Relaxed structures: GaAl3N3P

Hydrostatic pressure was applied to GaAl3N3P. The atoms and the lattice relaxed at each pressure.

GaAl3N3P (Amm2), relaxed in LDA (Quantum ESPRESSO):
{"group": "Amm2", "cell": {"a": 3.272, "b": 6.658, "c": 9.16}, "sites": [["Al", "2a", 0, 0, 0.999], ["Al", "4e", 0.5, 0.2243, 0.7369], ["Ga", "2a", 0, 0, 0.526], ["N", "2b", 0.5, 0, 0.8719], ["N", "4d", 0, 0.2431, 0.129], ["P", "2b", 0.5, 0, 0.3714]]}

GaAl3N3P (Amm2), relaxed in vdW-DF3-opt2 (Quantum ESPRESSO):
{"group": "Amm2", "cell": {"a": 3.311, "b": 6.74, "c": 9.282}, "sites": [["Al", "2a", 0, 0, 0.9986], ["Al", "4e", 0.5, 0.2247, 0.7371], ["Ga", "2a", 0, 0, 0.5257], ["N", "2b", 0.5, 0, 0.8714], ["N", "4d", 0, 0.2429, 0.1292], ["P", "2b", 0.5, 0, 0.3718]]}

GaAl3N3P (Amm2), relaxed in r2SCAN+D3(BJ) (GPAW):
{"group": "Amm2", "cell": {"a": 3.293, "b": 6.708, "c": 9.234}, "sites": [["Al", "2a", 0, 0, 0.9989], ["Al", "4e", 0.5, 0.2248, 0.7372], ["Ga", "2a", 0, 0, 0.5257], ["N", "2b", 0.5, 0, 0.8714], ["N", "4d", 0, 0.2415, 0.1299], ["P", "2b", 0.5, 0, 0.3699]]}

GaAl3N3P (Amm2), relaxed in HSE06 (VASP):
{"group": "Amm2", "cell": {"a": 3.296, "b": 6.689, "c": 9.226}, "sites": [["Al", "2a", 0, 0, 0.9988], ["Al", "4e", 0.5, 0.2251, 0.7373], ["Ga", "2a", 0, 0, 0.525], ["N", "2b", 0.5, 0, 0.8715], ["N", "4d", 0, 0.2441, 0.1293], ["P", "2b", 0.5, 0, 0.3715]]}

GaAl3N3P (Amm2), relaxed in HSE12s (VASP):
{"group": "Amm2", "cell": {"a": 3.285, "b": 6.667, "c": 9.192}, "sites": [["Al", "2a", 0, 0, 0.9989], ["Al", "4e", 0.5, 0.225, 0.7373], ["Ga", "2a", 0, 0, 0.5252], ["N", "2b", 0.5, 0, 0.8714], ["N", "4d", 0, 0.2443, 0.1293], ["P", "2b", 0.5, 0, 0.3714]]}

GaAl3N3P (Amm2), at 1.5 GPa, relaxed in r2SCAN (VASP):
{"group": "Amm2", "cell": {"a": 3.283, "b": 6.68, "c": 9.204}, "sites": [["Al", "2a", 0, 0, 0.9986], ["Al", "4e", 0.5, 0.2251, 0.7371], ["Ga", "2a", 0, 0, 0.5259], ["N", "2b", 0.5, 0, 0.8712], ["N", "4d", 0, 0.2424, 0.1292], ["P", "2b", 0.5, 0, 0.3718]]}

GaAl3N3P (Amm2), at 1.5 GPa, relaxed in PBEsol (VASP):
{"group": "Amm2", "cell": {"a": 3.286, "b": 6.687, "c": 9.19}, "sites": [["Al", "2a", 0, 0, 0.9989], ["Al", "4e", 0.5, 0.2241, 0.7368], ["Ga", "2a", 0, 0, 0.5262], ["N", "2b", 0.5, 0, 0.8719], ["N", "4d", 0, 0.2426, 0.1291], ["P", "2b", 0.5, 0, 0.3713]]}

GaAl3N3P (Amm2), at 1.5 GPa, relaxed in LDA (Quantum ESPRESSO):
{"group": "Amm2", "cell": {"a": 3.263, "b": 6.64, "c": 9.126}, "sites": [["Al", "2a", 0, 0, 0.999], ["Al", "4e", 0.5, 0.2242, 0.7368], ["Ga", "2a", 0, 0, 0.5262], ["N", "2b", 0.5, 0, 0.8719], ["N", "4d", 0, 0.2427, 0.1289], ["P", "2b", 0.5, 0, 0.3713]]}

GaAl3N3P (Amm2), at 1.5 GPa, relaxed in vdW-DF3-opt2 (Quantum ESPRESSO):
{"group": "Amm2", "cell": {"a": 3.301, "b": 6.72, "c": 9.245}, "sites": [["Al", "2a", 0, 0, 0.9986], ["Al", "4e", 0.5, 0.2246, 0.737], ["Ga", "2a", 0, 0, 0.5259], ["N", "2b", 0.5, 0, 0.8714], ["N", "4d", 0, 0.2424, 0.1291], ["P", "2b", 0.5, 0, 0.3718]]}

GaAl3N3P (Amm2), at 1.5 GPa, relaxed in r2SCAN+D3(BJ) (GPAW):
{"group": "Amm2", "cell": {"a": 3.283, "b": 6.69, "c": 9.201}, "sites": [["Al", "2a", 0, 0, 0.9989], ["Al", "4e", 0.5, 0.2247, 0.7371], ["Ga", "2a", 0, 0, 0.526], ["N", "2b", 0.5, 0, 0.8714], ["N", "4d", 0, 0.2411, 0.1298], ["P", "2b", 0.5, 0, 0.3698]]}

GaAl3N3P (Amm2), at 1.5 GPa, relaxed in HSE06 (VASP):
{"group": "Amm2", "cell": {"a": 3.287, "b": 6.67, "c": 9.191}, "sites": [["Al", "2a", 0, 0, 0.9988], ["Al", "4e", 0.5, 0.2251, 0.7373], ["Ga", "2a", 0, 0, 0.5251], ["N", "2b", 0.5, 0, 0.8716], ["N", "4d", 0, 0.2437, 0.1292], ["P", "2b", 0.5, 0, 0.3715]]}

GaAl3N3P (Amm2), at 1.5 GPa, relaxed in HSE12s (VASP):
{"group": "Amm2", "cell": {"a": 3.277, "b": 6.649, "c": 9.158}, "sites": [["Al", "2a", 0, 0, 0.9989], ["Al", "4e", 0.5, 0.2249, 0.7372], ["Ga", "2a", 0, 0, 0.5253], ["N", "2b", 0.5, 0, 0.8715], ["N", "4d", 0, 0.2439, 0.1293], ["P", "2b", 0.5, 0, 0.3714]]}

GaAl3N3P (Amm2), at 3 GPa, relaxed in r2SCAN (VASP):
{"group": "Amm2", "cell": {"a": 3.273, "b": 6.662, "c": 9.172}, "sites": [["Al", "2a", 0, 0, 0.9985], ["Al", "4e", 0.5, 0.2251, 0.737], ["Ga", "2a", 0, 0, 0.5262], ["N", "2b", 0.5, 0, 0.8712], ["N", "4d", 0, 0.242, 0.1292], ["P", "2b", 0.5, 0, 0.3718]]}

GaAl3N3P (Amm2), at 3 GPa, relaxed in PBEsol (VASP):
{"group": "Amm2", "cell": {"a": 3.277, "b": 6.668, "c": 9.155}, "sites": [["Al", "2a", 0, 0, 0.9989], ["Al", "4e", 0.5, 0.224, 0.7367], ["Ga", "2a", 0, 0, 0.5264], ["N", "2b", 0.5, 0, 0.872], ["N", "4d", 0, 0.2422, 0.129], ["P", "2b", 0.5, 0, 0.3713]]}

GaAl3N3P (Amm2), at 3 GPa, relaxed in LDA (Quantum ESPRESSO):
{"group": "Amm2", "cell": {"a": 3.254, "b": 6.622, "c": 9.093}, "sites": [["Al", "2a", 0, 0, 0.999], ["Al", "4e", 0.5, 0.2241, 0.7368], ["Ga", "2a", 0, 0, 0.5264], ["N", "2b", 0.5, 0, 0.872], ["N", "4d", 0, 0.2423, 0.1289], ["P", "2b", 0.5, 0, 0.3712]]}

GaAl3N3P (Amm2), at 3 GPa, relaxed in vdW-DF3-opt2 (Quantum ESPRESSO):
{"group": "Amm2", "cell": {"a": 3.291, "b": 6.7, "c": 9.209}, "sites": [["Al", "2a", 0, 0, 0.9986], ["Al", "4e", 0.5, 0.2245, 0.7369], ["Ga", "2a", 0, 0, 0.5262], ["N", "2b", 0.5, 0, 0.8715], ["N", "4d", 0, 0.242, 0.1291], ["P", "2b", 0.5, 0, 0.3717]]}

GaAl3N3P (Amm2), at 3 GPa, relaxed in r2SCAN+D3(BJ) (GPAW):
{"group": "Amm2", "cell": {"a": 3.274, "b": 6.673, "c": 9.17}, "sites": [["Al", "2a", 0, 0, 0.9989], ["Al", "4e", 0.5, 0.2246, 0.737], ["Ga", "2a", 0, 0, 0.5262], ["N", "2b", 0.5, 0, 0.8715], ["N", "4d", 0, 0.2406, 0.1298], ["P", "2b", 0.5, 0, 0.3697]]}

GaAl3N3P (Amm2), at 3 GPa, relaxed in HSE06 (VASP):
{"group": "Amm2", "cell": {"a": 3.279, "b": 6.652, "c": 9.157}, "sites": [["Al", "2a", 0, 0, 0.9988], ["Al", "4e", 0.5, 0.225, 0.7372], ["Ga", "2a", 0, 0, 0.5253], ["N", "2b", 0.5, 0, 0.8716], ["N", "4d", 0, 0.2434, 0.1292], ["P", "2b", 0.5, 0, 0.3715]]}

GaAl3N3P (Amm2), at 3 GPa, relaxed in HSE12s (VASP):
{"group": "Amm2", "cell": {"a": 3.27, "b": 6.632, "c": 9.127}, "sites": [["Al", "2a", 0, 0, 0.9989], ["Al", "4e", 0.5, 0.2249, 0.7371], ["Ga", "2a", 0, 0, 0.5254], ["N", "2b", 0.5, 0, 0.8715], ["N", "4d", 0, 0.2436, 0.1293], ["P", "2b", 0.5, 0, 0.3714]]}

GaAl3N3P (Amm2), at 6 GPa, relaxed in r2SCAN (VASP):
{"group": "Amm2", "cell": {"a": 3.257, "b": 6.628, "c": 9.109}, "sites": [["Al", "2a", 0, 0, 0.9985], ["Al", "4e", 0.5, 0.2249, 0.7368], ["Ga", "2a", 0, 0, 0.5266], ["N", "2b", 0.5, 0, 0.8713], ["N", "4d", 0, 0.2412, 0.1291], ["P", "2b", 0.5, 0, 0.3717]]}

GaAl3N3P (Amm2), at 6 GPa, relaxed in PBEsol (VASP):
{"group": "Amm2", "cell": {"a": 3.259, "b": 6.634, "c": 9.089}, "sites": [["Al", "2a", 0, 0, 0.9989], ["Al", "4e", 0.5, 0.2239, 0.7365], ["Ga", "2a", 0, 0, 0.527], ["N", "2b", 0.5, 0, 0.872], ["N", "4d", 0, 0.2414, 0.129], ["P", "2b", 0.5, 0, 0.3712]]}

GaAl3N3P (Amm2), at 6 GPa, relaxed in LDA (Quantum ESPRESSO):
{"group": "Amm2", "cell": {"a": 3.237, "b": 6.589, "c": 9.03}, "sites": [["Al", "2a", 0, 0, 0.9991], ["Al", "4e", 0.5, 0.224, 0.7366], ["Ga", "2a", 0, 0, 0.5269], ["N", "2b", 0.5, 0, 0.8721], ["N", "4d", 0, 0.2416, 0.1289], ["P", "2b", 0.5, 0, 0.3711]]}

GaAl3N3P (Amm2), at 6 GPa, relaxed in vdW-DF3-opt2 (Quantum ESPRESSO):
{"group": "Amm2", "cell": {"a": 3.272, "b": 6.664, "c": 9.141}, "sites": [["Al", "2a", 0, 0, 0.9986], ["Al", "4e", 0.5, 0.2244, 0.7367], ["Ga", "2a", 0, 0, 0.5267], ["N", "2b", 0.5, 0, 0.8716], ["N", "4d", 0, 0.2413, 0.129], ["P", "2b", 0.5, 0, 0.3716]]}

GaAl3N3P (Amm2), at 6 GPa, relaxed in r2SCAN+D3(BJ) (GPAW):
{"group": "Amm2", "cell": {"a": 3.257, "b": 6.641, "c": 9.108}, "sites": [["Al", "2a", 0, 0, 0.9989], ["Al", "4e", 0.5, 0.2245, 0.7369], ["Ga", "2a", 0, 0, 0.5267], ["N", "2b", 0.5, 0, 0.8715], ["N", "4d", 0, 0.2398, 0.1298], ["P", "2b", 0.5, 0, 0.3696]]}

GaAl3N3P (Amm2), at 6 GPa, relaxed in HSE06 (VASP):
{"group": "Amm2", "cell": {"a": 3.263, "b": 6.615, "c": 9.087}, "sites": [["Al", "2a", 0, 0, 0.9988], ["Al", "4e", 0.5, 0.225, 0.737], ["Ga", "2a", 0, 0, 0.5256], ["N", "2b", 0.5, 0, 0.8717], ["N", "4d", 0, 0.2427, 0.1292], ["P", "2b", 0.5, 0, 0.3714]]}

GaAl3N3P (Amm2), at 6 GPa, relaxed in HSE12s (VASP):
{"group": "Amm2", "cell": {"a": 3.255, "b": 6.599, "c": 9.063}, "sites": [["Al", "2a", 0, 0, 0.9989], ["Al", "4e", 0.5, 0.2248, 0.7369], ["Ga", "2a", 0, 0, 0.5257], ["N", "2b", 0.5, 0, 0.8716], ["N", "4d", 0, 0.243, 0.1293], ["P", "2b", 0.5, 0, 0.3713]]}
